Relaxed structures: WAl

In WAl, every W atom was replaced by Mo or Ta. Each began in the structure of WAl, and the atoms and the lattice relaxed within its symmetry.

WAl (Cmmm), unstable to distortion according to a learned potential, relaxed in LDA (VASP):
{"group": "Cmmm", "cell": {"a": 3.24, "b": 4.328, "c": 4.232}, "sites": [["Al", "2a", 0, 0, 0], ["W", "2c", 0, 0.5, 0.5]]}

TaAl (Cmmm), relaxed in LDA (VASP):
{"group": "Cmmm", "cell": {"a": 3.677, "b": 4.175, "c": 4.184}, "sites": [["Al", "2a", 0, 0, 0], ["Ta", "2c", 0, 0.5, 0.5]]}

TaAl (Cmmm), held on the lattice of WAl, relaxed in r2SCAN (VASP):
{"group": "Cmmm", "cell": {"a": 3.264, "b": 4.361, "c": 4.269}, "sites": [["Al", "2a", 0, 0, 0], ["Ta", "2c", 0, 0.5, 0.5]]}

TaAl (Cmmm), held on the lattice of WAl, relaxed in PBE (GPAW):
{"group": "Cmmm", "cell": {"a": 3.274, "b": 4.395, "c": 4.295}, "sites": [["Al", "2a", 0, 0, 0], ["Ta", "2c", 0, 0.5, 0.5]]}

TaAl (Cmmm), held on the lattice of WAl, relaxed in LDA (VASP):
{"group": "Cmmm", "cell": {"a": 3.24, "b": 4.328, "c": 4.232}, "sites": [["Al", "2a", 0, 0, 0], ["Ta", "2c", 0, 0.5, 0.5]]}
